Relaxed structures: CdZnSn2As4

Hydrostatic pressure was applied to CdZnSn2As4. The atoms and the lattice relaxed at each pressure.

CdZnSn2As4 (I-4), relaxed in WC (GPAW):
{"group": "I-4", "cell": {"a": 5.962, "c": 11.903}, "sites": [["As", "8g", 0.2375, 0.7381, 0.8701], ["Cd", "2a", 0, 0, 0], ["Sn", "2b", 0, 0, 0.5], ["Sn", "2c", 0, 0.5, 0.25], ["Zn", "2d", 0, 0.5, 0.75]]}

CdZnSn2As4 (I-4), relaxed in PBE0-1/3 (our DFT code):
{"group": "I-4", "cell": {"a": 5.985, "c": 11.876}, "sites": [["As", "8g", 0.239, 0.2559, 0.6296], ["Cd", "2a", 0, 0, 0], ["Sn", "2b", 0, 0, 0.5], ["Sn", "2c", 0, 0.5, 0.25], ["Zn", "2d", 0, 0.5, 0.75]]}

CdZnSn2As4 (I-4), at 1.5 GPa, relaxed in r2SCAN (our DFT code):
{"group": "I-4", "cell": {"a": 5.945, "c": 11.838}, "sites": [["As", "8g", 0.2376, 0.2602, 0.6302], ["Cd", "2a", 0, 0, 0], ["Sn", "2b", 0, 0, 0.5], ["Sn", "2c", 0, 0.5, 0.25], ["Zn", "2d", 0, 0.5, 0.75]]}

CdZnSn2As4 (I-4), at 1.5 GPa, relaxed in PBEsol (our DFT code):
{"group": "I-4", "cell": {"a": 5.913, "c": 11.81}, "sites": [["As", "8g", 0.2369, 0.7378, 0.8699], ["Cd", "2a", 0, 0, 0], ["Sn", "2b", 0, 0, 0.5], ["Sn", "2c", 0, 0.5, 0.25], ["Zn", "2d", 0, 0.5, 0.75]]}

CdZnSn2As4 (I-4), at 1.5 GPa, relaxed in WC (GPAW):
{"group": "I-4", "cell": {"a": 5.914, "c": 11.809}, "sites": [["As", "8g", 0.2369, 0.7379, 0.87], ["Cd", "2a", 0, 0, 0], ["Sn", "2b", 0, 0, 0.5], ["Sn", "2c", 0, 0.5, 0.25], ["Zn", "2d", 0, 0.5, 0.75]]}

CdZnSn2As4 (I-4), at 1.5 GPa, relaxed in HSE06 (our DFT code):
{"group": "I-4", "cell": {"a": 5.959, "c": 11.844}, "sites": [["As", "8g", 0.2387, 0.2578, 0.6298], ["Cd", "2a", 0, 0, 0], ["Sn", "2b", 0, 0, 0.5], ["Sn", "2c", 0, 0.5, 0.25], ["Zn", "2d", 0, 0.5, 0.75]]}

CdZnSn2As4 (I-4), at 1.5 GPa, relaxed in PBE0-1/3 (our DFT code):
{"group": "I-4", "cell": {"a": 5.939, "c": 11.787}, "sites": [["As", "8g", 0.2388, 0.2567, 0.6297], ["Cd", "2a", 0, 0, 0], ["Sn", "2b", 0, 0, 0.5], ["Sn", "2c", 0, 0.5, 0.25], ["Zn", "2d", 0, 0.5, 0.75]]}

CdZnSn2As4 (I-4), at 3 GPa, relaxed in r2SCAN (our DFT code):
{"group": "I-4", "cell": {"a": 5.901, "c": 11.756}, "sites": [["As", "8g", 0.2374, 0.2608, 0.6303], ["Cd", "2a", 0, 0, 0], ["Sn", "2b", 0, 0, 0.5], ["Sn", "2c", 0, 0.5, 0.25], ["Zn", "2d", 0, 0.5, 0.75]]}

CdZnSn2As4 (I-4), at 3 GPa, relaxed in PBEsol (our DFT code):
{"group": "I-4", "cell": {"a": 5.869, "c": 11.726}, "sites": [["As", "8g", 0.2364, 0.7376, 0.8698], ["Cd", "2a", 0, 0, 0], ["Sn", "2b", 0, 0, 0.5], ["Sn", "2c", 0, 0.5, 0.25], ["Zn", "2d", 0, 0.5, 0.75]]}

CdZnSn2As4 (I-4), at 3 GPa, relaxed in WC (GPAW):
{"group": "I-4", "cell": {"a": 5.87, "c": 11.726}, "sites": [["As", "8g", 0.2363, 0.7378, 0.8699], ["Cd", "2a", 0, 0, 0], ["Sn", "2b", 0, 0, 0.5], ["Sn", "2c", 0, 0.5, 0.25], ["Zn", "2d", 0, 0.5, 0.75]]}

CdZnSn2As4 (I-4), at 3 GPa, relaxed in HSE06 (our DFT code):
{"group": "I-4", "cell": {"a": 5.914, "c": 11.759}, "sites": [["As", "8g", 0.2385, 0.2585, 0.6299], ["Cd", "2a", 0, 0, 0], ["Sn", "2b", 0, 0, 0.5], ["Sn", "2c", 0, 0.5, 0.25], ["Zn", "2d", 0, 0.5, 0.75]]}

CdZnSn2As4 (I-4), at 3 GPa, relaxed in PBE0-1/3 (our DFT code):
{"group": "I-4", "cell": {"a": 5.897, "c": 11.708}, "sites": [["As", "8g", 0.2386, 0.2575, 0.6298], ["Cd", "2a", 0, 0, 0], ["Sn", "2b", 0, 0, 0.5], ["Sn", "2c", 0, 0.5, 0.25], ["Zn", "2d", 0, 0.5, 0.75]]}

CdZnSn2As4 (I-4), at 4.5 GPa, relaxed in r2SCAN (our DFT code):
{"group": "I-4", "cell": {"a": 5.861, "c": 11.683}, "sites": [["As", "8g", 0.2372, 0.2613, 0.6304], ["Cd", "2a", 0, 0, 0], ["Sn", "2b", 0, 0, 0.5], ["Sn", "2c", 0, 0.5, 0.25], ["Zn", "2d", 0, 0.5, 0.75]]}

CdZnSn2As4 (I-4), at 4.5 GPa, relaxed in PBEsol (our DFT code):
{"group": "I-4", "cell": {"a": 5.83, "c": 11.647}, "sites": [["As", "8g", 0.2359, 0.7375, 0.8698], ["Cd", "2a", 0, 0, 0], ["Sn", "2b", 0, 0, 0.5], ["Sn", "2c", 0, 0.5, 0.25], ["Zn", "2d", 0, 0.5, 0.75]]}

CdZnSn2As4 (I-4), at 4.5 GPa, relaxed in WC (GPAW):
{"group": "I-4", "cell": {"a": 5.831, "c": 11.651}, "sites": [["As", "8g", 0.2359, 0.7376, 0.8698], ["Cd", "2a", 0, 0, 0], ["Sn", "2b", 0, 0, 0.5], ["Sn", "2c", 0, 0.5, 0.25], ["Zn", "2d", 0, 0.5, 0.75]]}

CdZnSn2As4 (I-4), at 4.5 GPa, relaxed in HSE06 (our DFT code):
{"group": "I-4", "cell": {"a": 5.874, "c": 11.682}, "sites": [["As", "8g", 0.2383, 0.2592, 0.63], ["Cd", "2a", 0, 0, 0], ["Sn", "2b", 0, 0, 0.5], ["Sn", "2c", 0, 0.5, 0.25], ["Zn", "2d", 0, 0.5, 0.75]]}

CdZnSn2As4 (I-4), at 4.5 GPa, relaxed in PBE0-1/3 (our DFT code):
{"group": "I-4", "cell": {"a": 5.859, "c": 11.637}, "sites": [["As", "8g", 0.2384, 0.2581, 0.6299], ["Cd", "2a", 0, 0, 0], ["Sn", "2b", 0, 0, 0.5], ["Sn", "2c", 0, 0.5, 0.25], ["Zn", "2d", 0, 0.5, 0.75]]}

CdZnSn2As4 (I-4), at 6 GPa, relaxed in r2SCAN (our DFT code):
{"group": "I-4", "cell": {"a": 5.826, "c": 11.61}, "sites": [["As", "8g", 0.2371, 0.2618, 0.6304], ["Cd", "2a", 0, 0, 0], ["Sn", "2b", 0, 0, 0.5], ["Sn", "2c", 0, 0.5, 0.25], ["Zn", "2d", 0, 0.5, 0.75]]}

CdZnSn2As4 (I-4), at 6 GPa, relaxed in PBEsol (our DFT code):
{"group": "I-4", "cell": {"a": 5.794, "c": 11.574}, "sites": [["As", "8g", 0.2355, 0.7374, 0.8697], ["Cd", "2a", 0, 0, 0], ["Sn", "2b", 0, 0, 0.5], ["Sn", "2c", 0, 0.5, 0.25], ["Zn", "2d", 0, 0.5, 0.75]]}

CdZnSn2As4 (I-4), at 6 GPa, relaxed in WC (GPAW):
{"group": "I-4", "cell": {"a": 5.796, "c": 11.579}, "sites": [["As", "8g", 0.2355, 0.7375, 0.8698], ["Cd", "2a", 0, 0, 0], ["Sn", "2b", 0, 0, 0.5], ["Sn", "2c", 0, 0.5, 0.25], ["Zn", "2d", 0, 0.5, 0.75]]}

CdZnSn2As4 (I-4), at 6 GPa, relaxed in HSE06 (our DFT code):
{"group": "I-4", "cell": {"a": 5.838, "c": 11.61}, "sites": [["As", "8g", 0.2381, 0.2597, 0.63], ["Cd", "2a", 0, 0, 0], ["Sn", "2b", 0, 0, 0.5], ["Sn", "2c", 0, 0.5, 0.25], ["Zn", "2d", 0, 0.5, 0.75]]}

CdZnSn2As4 (I-4), at 6 GPa, relaxed in PBE0-1/3 (our DFT code):
{"group": "I-4", "cell": {"a": 5.823, "c": 11.573}, "sites": [["As", "8g", 0.2383, 0.2587, 0.63], ["Cd", "2a", 0, 0, 0], ["Sn", "2b", 0, 0, 0.5], ["Sn", "2c", 0, 0.5, 0.25], ["Zn", "2d", 0, 0.5, 0.75]]}
